Nb5Cr2 (R-3m)

This crystal was modelled from Nb5Mo2 (R-3m) by replacing Mo by Cr.

VASP relaxed the cell in r2SCAN, with PBE PAW potentials (Cr, Nb_sv), a 500 eV cutoff, Gaussian smearing of 0.1 eV. A copy was also relaxed with PBEsol (VASP) and the machine-learned potential PET-OMat-S.

Computing times, on virtual CPUs of a shared Intel Xeon server
Method | k-points | One run
r2SCAN (VASP) | 9×9×9 | not given
r2SCAN (GPAW) | 9×9×9 | 8.9 min on 8 CPUs
PBEsol (VASP) | 9×9×9 | not given
PET-OMat-S | n/a | under 1 s on 1 CPU
One run is the wall time to compute the 7-atom cell from scratch, at fixed geometry with those k-points, plus any analysis of its bands, orbitals and charges, which differs between methods.

The properties listed below are for a state with no moment on Cr. The density of states is a broadened average over interpolated bands, and can be 20% or more from the value at the Fermi level itself.

Method | Formation energy (eV/atom) | Volume per atom (Å³) | Bulk modulus (GPa) | Density of states at E_F (states/eV per atom)
r2SCAN | 0.142 | 16.08 | n/a | 1.02
PBEsol | 0.064 | 15.67 | n/a | 1.06
PET-OMat-S | 0.079 | 16.42 | 182 | n/a

It has no band gap in r2SCAN, and the states at the Fermi level are mainly Nb d and Cr d.

At 0 K, PET-OMat-S finds no imaginary vibration in a supercell of 56 atoms. In r2SCAN it is unstable against its elements.

data_Nb5Cr2
_symmetry_space_group_name_H-M 'R-3m'
_symmetry_Int_Tables_number 166
_cell_length_a 4.492
_cell_length_b 4.492
_cell_length_c 19.322
_cell_angle_alpha 90
_cell_angle_beta 90
_cell_angle_gamma 120
loop_
_atom_site_label
_atom_site_fract_x
_atom_site_fract_y
_atom_site_fract_z
Nb1 0 0 0
Nb2 0 0 0.1469
Nb3 0 0 0.4209
Cr1 0 0 0.2865